Relaxed structures: Y2Pd2Ga

Films of Y2Pd2Ga were cut with (100) or (101) faces. Each has the bulk's composition, and bare surfaces. Indices refer to the conventional cell of the ordered crystal (P4/mbm). The in-plane lattice was held at the bulk's, and all atoms relaxed.

The (100) surface of Y2Pd2Ga (P4/mbm), 11.2 Å film, relaxed in r2SCAN:
15
Lattice="7.5404 0 0 0 3.6895 0 0 0 23.0946" pbc="T T F"
Y 6.184 0 6.663
Pd 1.064 1.845 6.786
Ga 3.879 1.845 7.978
Pd 6.595 1.845 8.697
Y 1.37 0 8.992
Y 5.22 0 10.358
Pd 2.859 1.845 10.486
Ga 0 1.845 11.547
Pd 4.681 1.845 12.609
Y 2.321 0 12.737
Y 6.17 0 14.103
Pd 0.945 1.845 14.398
Ga 3.661 1.845 15.116
Pd 6.476 1.845 16.308
Y 1.357 0 16.431

The (100) surface of Y2Pd2Ga (P4/mbm), 11.2 Å film, relaxed in PBEsol:
15
Lattice="7.4577 0 0 0 3.6657 0 0 0 23.0946" pbc="T T F"
Y 6.253 0 6.63
Pd 1.202 1.833 6.932
Ga 3.779 1.833 7.994
Pd 6.46 1.833 8.635
Y 1.28 0 9.111
Y 5.145 0 10.341
Pd 2.813 1.833 10.522
Ga 0 1.833 11.547
Pd 4.645 1.833 12.573
Y 2.313 0 12.753
Y 6.178 0 13.983
Pd 0.998 1.833 14.459
Ga 3.679 1.833 15.1
Pd 6.256 1.833 16.162
Y 1.205 0 16.464

The (101) surface of Y2Pd2Ga (P4/mbm), 11.5 Å film, relaxed in r2SCAN:
35
Lattice="7.5404 0 0 0 8.3947 0 0 0 24.0325" pbc="T T F"
Y 6.197 2.034 6.659
Pd 2.286 7.288 6.772
Ga 7.414 7.654 7.445
Pd 4.745 8.323 7.41
Y 1.362 4.778 7.678
Pd 1.137 1.654 7.954
Y 5.139 5.619 8.183
Ga 3.754 2.621 8.632
Pd 6.663 3.418 8.953
Y 2.508 8.017 9.367
Y 6.09 0.646 9.842
Pd 2.826 5.099 9.942
Ga 7.513 6.05 10.242
Y 1.378 2.888 10.811
Pd 4.777 6.806 10.867
Y 5.16 3.925 11.394
Pd 0.847 8.367 11.554
Ga 3.77 0.93 12.016
Pd 6.694 1.889 12.479
Y 2.38 6.331 12.638
Pd 2.763 3.449 13.166
Y 6.163 7.368 13.221
Ga 0.027 4.206 13.791
Pd 4.714 5.156 14.091
Y 1.451 1.214 14.191
Y 5.033 2.238 14.666
Pd 0.878 6.837 15.08
Ga 3.787 7.634 15.4
Y 2.401 4.636 15.85
Pd 6.404 0.206 16.078
Y 6.179 5.477 16.354
Pd 2.795 1.932 16.622
Ga 0.126 2.601 16.588
Pd 5.255 2.968 17.26
Y 1.343 8.221 17.374

The (101) surface of Y2Pd2Ga (P4/mbm), 11.5 Å film, relaxed in PBEsol:
35
Lattice="7.4577 0 0 0 8.3099 0 0 0 24.0325" pbc="T T F"
Y 6.158 2.067 6.685
Pd 2.248 7.273 6.808
Pd 4.661 0.024 7.456
Ga 7.308 7.604 7.479
Y 1.333 4.761 7.703
Pd 1.139 1.66 7.971
Y 5.06 5.61 8.204
Ga 3.716 2.59 8.653
Pd 6.587 3.419 8.98
Y 2.476 7.94 9.396
Y 6.03 0.664 9.856
Pd 2.794 5.053 9.949
Ga 7.419 5.977 10.271
Y 1.356 2.857 10.813
Pd 4.721 6.756 10.881
Y 5.097 3.901 11.396
Pd 0.837 8.276 11.564
Ga 3.729 0.921 12.016
Pd 6.621 1.875 12.469
Y 2.36 6.251 12.637
Pd 2.737 3.396 13.151
Y 6.102 7.294 13.219
Ga 0.039 4.175 13.762
Pd 4.664 5.099 14.083
Y 1.427 1.178 14.177
Y 4.982 2.212 14.636
Pd 0.871 6.732 15.052
Ga 3.742 7.562 15.38
Y 2.397 4.542 15.829
Pd 6.319 0.182 16.061
Y 6.125 5.391 16.33
Pd 2.797 1.818 16.577
Ga 0.15 2.548 16.553
Pd 5.21 2.879 17.225
Y 1.3 8.085 17.348
